Relaxed structures: MoN

Superlattices of MoN and WN were built with (0001) interfaces. Each has n planes of Mo and then n of W, and n was varied. Each stands free: its atoms and lattice relaxed, so the two kinds of layer share one in-plane lattice. The two pure crystals are given unstrained, in the same structure.

MoWN2 (P-3m1), 1 + 1 superlattice, unstable to distortion according to a learned potential, relaxed in PBE:
{"group": "P-3m1", "cell": {"a": 2.855, "c": 5.746}, "sites": [["Mo", "1b", 0, 0, 0.5], ["N", "2d", "1/3", "2/3", 0.7519], ["W", "1a", 0, 0, 0]]}

MoWN2 (P-6m2), 2 + 2 superlattice, unstable to distortion according to a learned potential, relaxed in PBE:
{"group": "P-6m2", "cell": {"a": 2.853, "c": 11.502}, "sites": [["Mo", "2g", 0, 0, 0.3765], ["N", "1e", "2/3", "1/3", 0], ["N", "1f", "2/3", "1/3", 0.5], ["N", "2h", "1/3", "2/3", 0.2495], ["W", "2g", 0, 0, 0.1264]]}

MoWN2 (P-3m1), 3 + 3 superlattice, unstable to distortion according to a learned potential, relaxed in PBE:
{"group": "P-3m1", "cell": {"a": 2.856, "c": 17.218}, "sites": [["Mo", "1b", 0, 0, 0.5], ["Mo", "2c", 0, 0, 0.3352], ["N", "2d", "1/3", "2/3", 0.0838], ["N", "2d", "1/3", "2/3", 0.4171], ["N", "2d", "1/3", "2/3", 0.7499], ["W", "1a", 0, 0, 0], ["W", "2c", 0, 0, 0.1685]]}

MoWN2 (P-6m2), 4 + 4 superlattice, unstable to distortion according to a learned potential, relaxed in PBE:
{"group": "P-6m2", "cell": {"a": 2.856, "c": 22.959}, "sites": [["Mo", "2g", 0, 0, 0.3146], ["Mo", "2g", 0, 0, 0.4381], ["N", "1c", "1/3", "2/3", 0], ["N", "1d", "1/3", "2/3", 0.5], ["N", "2h", "1/3", "2/3", 0.2507], ["N", "2i", "2/3", "1/3", 0.1258], ["N", "2i", "2/3", "1/3", 0.3758], ["W", "2g", 0, 0, 0.0631], ["W", "2g", 0, 0, 0.1895]]}

WN (P63/mmc), relaxed in PBE:
{"group": "P6_3/mmc", "cell": {"a": 2.848, "c": 5.811}, "sites": [["N", "2d", "1/3", "2/3", 0.75], ["W", "2a", 0, 0, 0]]}
